Relaxed structures: Sn2GeSi

A uniaxial stress strained Sn2GeSi along [110]. Positive strain is tensile. Indices refer to the conventional cell of the ordered crystal (P-4m2). On the cubic axes of the simpler crystal in which Si and Ge aren't told apart, [110] is of the type <100>. The atoms and the rest of the lattice relaxed, so that the only stress is the imposed one.

Sn2GeSi (P-4m2), relaxed in PBE (VASP):
{"group": "P-4m2", "cell": {"a": 4.349, "c": 6.118}, "sites": [["Ge", "1c", 0.5, 0.5, 0.5], ["Si", "1a", 0, 0, 0], ["Sn", "2g", 0, 0.5, 0.7551]]}

Sn2GeSi (P-4m2), -1% uniaxial strain along [110], relaxed in r2SCAN (VASP):
{"group": "C222", "cell": {"a": 6.015, "b": 6.094, "c": 6.07}, "sites": [["Ge", "2c", 0, 0.5, 0.5], ["Si", "2a", 0, 0, 0], ["Sn", "4k", 0.25, 0.25, 0.7543]]}

Sn2GeSi (P-4m2), -1% uniaxial strain along [110], relaxed in PBEsol (GPAW):
{"group": "C222", "cell": {"a": 6.005, "b": 6.082, "c": 6.048}, "sites": [["Ge", "2c", 0, 0.5, 0.5], ["Si", "2a", 0, 0, 0], ["Sn", "4k", 0.25, 0.25, 0.7543]]}

Sn2GeSi (P-4m2), -1% uniaxial strain along [110], relaxed in PBE (VASP):
{"group": "C222", "cell": {"a": 6.089, "b": 6.169, "c": 6.138}, "sites": [["Ge", "2c", 0, 0.5, 0.5], ["Si", "2a", 0, 0, 0], ["Sn", "4k", 0.25, 0.25, 0.7551]]}

Sn2GeSi (P-4m2), -1% uniaxial strain along [110], relaxed in LAK (VASP):
{"group": "C222", "cell": {"a": 6.119, "b": 6.197, "c": 6.182}, "sites": [["Ge", "2c", 0, 0.5, 0.5], ["Si", "2a", 0, 0, 0], ["Sn", "4k", 0.25, 0.25, 0.7551]]}

Sn2GeSi (P-4m2), -0.5% uniaxial strain along [110], relaxed in r2SCAN (VASP):
{"group": "C222", "cell": {"a": 6.046, "b": 6.085, "c": 6.061}, "sites": [["Ge", "2c", 0, 0.5, 0.5], ["Si", "2a", 0, 0, 0], ["Sn", "4k", 0.25, 0.25, 0.7543]]}

Sn2GeSi (P-4m2), -0.5% uniaxial strain along [110], relaxed in PBEsol (GPAW):
{"group": "C222", "cell": {"a": 6.036, "b": 6.074, "c": 6.036}, "sites": [["Ge", "2c", 0, 0.5, 0.5], ["Si", "2a", 0, 0, 0], ["Sn", "4k", 0.25, 0.25, 0.7543]]}

Sn2GeSi (P-4m2), -0.5% uniaxial strain along [110], relaxed in PBE (VASP):
{"group": "C222", "cell": {"a": 6.12, "b": 6.16, "c": 6.128}, "sites": [["Ge", "2c", 0, 0.5, 0.5], ["Si", "2a", 0, 0, 0], ["Sn", "4k", 0.25, 0.25, 0.7551]]}

Sn2GeSi (P-4m2), -0.5% uniaxial strain along [110], relaxed in LAK (VASP):
{"group": "C222", "cell": {"a": 6.149, "b": 6.189, "c": 6.174}, "sites": [["Ge", "2c", 0, 0.5, 0.5], ["Si", "2a", 0, 0, 0], ["Sn", "4k", 0.25, 0.25, 0.7551]]}

Sn2GeSi (P-4m2), +0.5% uniaxial strain along [110], relaxed in r2SCAN (VASP):
{"group": "C222", "cell": {"a": 6.067, "b": 6.107, "c": 6.043}, "sites": [["Ge", "2c", 0, 0.5, 0.5], ["Si", "2a", 0, 0, 0], ["Sn", "4k", 0.25, 0.25, 0.2457]]}

Sn2GeSi (P-4m2), +0.5% uniaxial strain along [110], relaxed in PBEsol (GPAW):
{"group": "C222", "cell": {"a": 6.057, "b": 6.096, "c": 6.013}, "sites": [["Ge", "2c", 0, 0.5, 0.5], ["Si", "2a", 0, 0, 0], ["Sn", "4k", 0.25, 0.25, 0.2457]]}

Sn2GeSi (P-4m2), +0.5% uniaxial strain along [110], relaxed in PBE (VASP):
{"group": "C222", "cell": {"a": 6.142, "b": 6.182, "c": 6.108}, "sites": [["Ge", "2c", 0, 0.5, 0.5], ["Si", "2a", 0, 0, 0], ["Sn", "4k", 0.25, 0.25, 0.2449]]}

Sn2GeSi (P-4m2), +0.5% uniaxial strain along [110], relaxed in LAK (VASP):
{"group": "C222", "cell": {"a": 6.172, "b": 6.211, "c": 6.157}, "sites": [["Ge", "2c", 0, 0.5, 0.5], ["Si", "2a", 0, 0, 0], ["Sn", "4k", 0.25, 0.25, 0.2448]]}

Sn2GeSi (P-4m2), +1% uniaxial strain along [110], relaxed in r2SCAN (VASP):
{"group": "C222", "cell": {"a": 6.059, "b": 6.137, "c": 6.035}, "sites": [["Ge", "2c", 0, 0.5, 0.5], ["Si", "2a", 0, 0, 0], ["Sn", "4k", 0.25, 0.25, 0.2457]]}

Sn2GeSi (P-4m2), +1% uniaxial strain along [110], relaxed in PBEsol (GPAW):
{"group": "C222", "cell": {"a": 6.048, "b": 6.127, "c": 6.003}, "sites": [["Ge", "2c", 0, 0.5, 0.5], ["Si", "2a", 0, 0, 0], ["Sn", "4k", 0.25, 0.25, 0.2457]]}

Sn2GeSi (P-4m2), +1% uniaxial strain along [110], relaxed in PBE (VASP):
{"group": "C222", "cell": {"a": 6.133, "b": 6.212, "c": 6.099}, "sites": [["Ge", "2c", 0, 0.5, 0.5], ["Si", "2a", 0, 0, 0], ["Sn", "4k", 0.25, 0.25, 0.2449]]}

Sn2GeSi (P-4m2), +1% uniaxial strain along [110], relaxed in LAK (VASP):
{"group": "C222", "cell": {"a": 6.164, "b": 6.242, "c": 6.149}, "sites": [["Ge", "2c", 0, 0.5, 0.5], ["Si", "2a", 0, 0, 0], ["Sn", "4k", 0.25, 0.25, 0.2448]]}

Sn2GeSi (P-4m2), +1% uniaxial strain along [110], other dimensions held, relaxed in r2SCAN (VASP):
{"group": "C222", "cell": {"a": 6.076, "b": 6.137, "c": 6.051}, "sites": [["Ge", "2c", 0, 0.5, 0.5], ["Si", "2a", 0, 0, 0], ["Sn", "4k", 0.25, 0.25, 0.2457]]}

Sn2GeSi (P-4m2), +1% uniaxial strain along [110], other dimensions held, relaxed in PBEsol (GPAW):
{"group": "C222", "cell": {"a": 6.066, "b": 6.127, "c": 6.022}, "sites": [["Ge", "2c", 0, 0.5, 0.5], ["Si", "2a", 0, 0, 0], ["Sn", "4k", 0.25, 0.25, 0.2457]]}

Sn2GeSi (P-4m2), +1% uniaxial strain along [110], other dimensions held, relaxed in PBE (VASP):
{"group": "C222", "cell": {"a": 6.151, "b": 6.212, "c": 6.118}, "sites": [["Ge", "2c", 0, 0.5, 0.5], ["Si", "2a", 0, 0, 0], ["Sn", "4k", 0.25, 0.25, 0.2449]]}

Sn2GeSi (P-4m2), +1% uniaxial strain along [110], other dimensions held, relaxed in LAK (VASP):
{"group": "C222", "cell": {"a": 6.18, "b": 6.242, "c": 6.165}, "sites": [["Ge", "2c", 0, 0.5, 0.5], ["Si", "2a", 0, 0, 0], ["Sn", "4k", 0.25, 0.25, 0.2448]]}
